Crystal record: LaPdGaSi (Cmcm)

LaPdGaSi was modelled from LaPtGeSi (Cmcm) by replacing Ge by Ga, then replacing Pt by Pd.

The DFT code relaxed the cell in PBEsol, with the DFT code's soft PAW datasets, plane waves to 420 eV, Gaussian smearing of 0.1 eV. A copy was also relaxed with the hybrid HSE06, the machine-learned potential MACE-MPA-0 and r2SCAN.

Computing times, on virtual CPUs of a shared AMD EPYC server
Method | k-points | One run
PBEsol | 9×9×9 | 75 s on 1 CPU
r2SCAN | 9×9×9 | 88 s on 1 CPU
HSE06 | 7×7×7 | 50 s on 8 CPUs
MACE-MPA-0 | n/a | under 1 s on 1 CPU
PBEsol+DMFT (w2dynamics) | 8×8×8 | not given
One run is the wall time to compute the 8-atom cell from scratch, at fixed geometry with those k-points, plus any analysis of its bands, orbitals and charges, which differs between methods. DMFT's k-points and times are for primitive cells, which can have fewer atoms, and one run covers its bands and all the iterations of its loop.

HSE06 tends to make a metal's bands too wide and its moments too large, so a GGA is often nearer to measurement. The density of states is a broadened average over interpolated bands, and can be 20% or more from the value at the Fermi level itself.

The crystal is orthorhombic (Cmcm). Its primitive cell in extended XYZ format, in Å:
8
Lattice="4.3186 0 0 0 0 4.3043 2.1593 -8.6232 0" pbc="T T T"
Si 4.319 -4.308 3.228
Si 2.159 -4.315 1.076
Ga 2.159 -0.653 3.228
Ga 4.319 -7.97 1.076
La 2.159 -6.694 3.228
La 4.319 -1.929 1.076
Pd 2.159 -3.175 3.228
Pd 4.319 -5.449 1.076

At 0 K, PBEsol finds no imaginary vibration at the zone centre.

Property | PBEsol | HSE06 | MACE-MPA-0 | r2SCAN
Formation energy (eV/atom) | −0.856 | −0.930 | −0.820 | −0.864
Volume per atom (Å³) | 20.04 | 20.49 | 20.92 | 20.60
Bulk modulus (GPa) | 101 | 98 | 83 | 97
Density of states at E_F (states/eV per atom) | 0.53 | 0.38 | n/a | 0.47
Shear modulus (GPa) | 50 | 52 | 34 | 51
Debye temperature from elasticity (K) | 325 | 332 | 270 | 328
Highest phonon at Γ (cm⁻¹) | 321 | 311 | 257 | 307

It has no band gap in PBEsol, and the states at the Fermi level are mainly La d and Ga p. It has none in HSE06 either. Dynamical mean-field theory (PBEsol+DMFT in w2dynamics; U = 5.1 eV and J = 0.7 eV on Pd d; no 4f states) describes the paramagnet at 600 K. Such results depend on U and J. The paramagnet is a Fermi liquid. It has a mass enhancement of 1.0 and no large unscreened d moment.